Relaxed structures: Ta2WCo9

A uniaxial stress strained Ta2WCo9 along [11-20]. Positive strain is tensile. The atoms and the rest of the lattice relaxed, so that the only stress is the imposed one.

Ta2WCo9 (R3m), relaxed in r2SCAN+rVV10 (VASP):
{"group": "R3m", "cell": {"a": 5.076, "c": 18.458}, "sites": [["Co", "9b", 0.0036, 0.5018, 0.999], ["Co", "9b", 0.019, 0.5095, 0.2233], ["Co", "9b", 0.1745, 0.349, 0.1112], ["Ta", "3a", 0, 0, 0.0003], ["Ta", "3a", 0, 0, 0.7806], ["W", "3a", 0, 0, 0.2188]]}

Ta2WCo9 (R3m), -0.75% uniaxial strain along [11-20], relaxed in PBEsol (VASP):
{"group": "Cm", "cell": {"a": 8.801, "b": 5.031, "c": 6.816, "beta": 115.54}, "sites": [["Co", "2a", 0.0029, 0.5, 0.0031], ["Co", "2a", 0.2144, 0.5, 0.6662], ["Co", "2a", 0.286, 0, 0.3305], ["Co", "4b", 0.0218, 0.2632, 0.3306], ["Co", "4b", 0.2501, 0.2525, 0.003], ["Co", "4b", 0.4763, 0.2388, 0.6661], ["Ta", "2a", 0.2201, 0, 0.6582], ["Ta", "2a", 0.4996, 0.5, 0.9991], ["W", "2a", 0.2806, 0.5, 0.3437]]}

Ta2WCo9 (R3m), +0.75% uniaxial strain along [11-20], relaxed in PBEsol (VASP):
{"group": "Cm", "cell": {"a": 8.758, "b": 5.107, "c": 6.789, "beta": 115.42}, "sites": [["Co", "2a", 0.2137, 0.5, 0.6694], ["Co", "2a", 0.2859, 0, 0.334], ["Co", "2a", 0.4972, 0, 0.997], ["Co", "4b", 0.0245, 0.2621, 0.3339], ["Co", "4b", 0.2499, 0.2471, 0.997], ["Co", "4b", 0.4774, 0.2354, 0.6694], ["Ta", "2a", 0.0002, 0, 0.0008], ["Ta", "2a", 0.2814, 0.5, 0.3421], ["W", "2a", 0.2181, 0, 0.6562]]}

Ta2WCo9 (R3m), +1.5% uniaxial strain along [11-20], relaxed in PBEsol (VASP):
{"group": "Cm", "cell": {"a": 8.736, "b": 5.145, "c": 6.775, "beta": 115.36}, "sites": [["Co", "2a", 0.2136, 0.5, 0.6694], ["Co", "2a", 0.286, 0, 0.334], ["Co", "2a", 0.4972, 0, 0.9971], ["Co", "4b", 0.0249, 0.2626, 0.3339], ["Co", "4b", 0.2499, 0.2468, 0.9969], ["Co", "4b", 0.477, 0.2347, 0.6694], ["Ta", "2a", 0.0002, 0, 0.0008], ["Ta", "2a", 0.2821, 0.5, 0.3422], ["W", "2a", 0.2174, 0, 0.6561]]}

Ta2WCo9 (R3m), +1.5% uniaxial strain along [11-20], relaxed in r2SCAN+rVV10 (VASP):
{"group": "Cm", "cell": {"a": 8.749, "b": 5.152, "c": 6.787, "beta": 115.35}, "sites": [["Co", "2a", 0.2134, 0.5, 0.6697], ["Co", "2a", 0.286, 0, 0.3337], ["Co", "2a", 0.4972, 0, 0.9971], ["Co", "4b", 0.0247, 0.2626, 0.3336], ["Co", "4b", 0.2499, 0.2469, 0.9969], ["Co", "4b", 0.4772, 0.2343, 0.6698], ["Ta", "2a", 0.0002, 0, 0.0008], ["Ta", "2a", 0.2819, 0.5, 0.342], ["W", "2a", 0.2175, 0, 0.6563]]}

Ta2WCo9 (R3m), +1.5% uniaxial strain along [11-20], other dimensions held, relaxed in PBEsol (VASP):
{"group": "Cm", "cell": {"a": 8.779, "b": 5.145, "c": 6.803, "beta": 115.48}, "sites": [["Co", "2a", 0.2136, 0.5, 0.6694], ["Co", "2a", 0.286, 0, 0.3341], ["Co", "2a", 0.4971, 0, 0.997], ["Co", "4b", 0.0247, 0.2624, 0.334], ["Co", "4b", 0.2499, 0.2468, 0.9969], ["Co", "4b", 0.4772, 0.2349, 0.6694], ["Ta", "2a", 0.0002, 0, 0.0008], ["Ta", "2a", 0.2818, 0.5, 0.3423], ["W", "2a", 0.2177, 0, 0.6561]]}
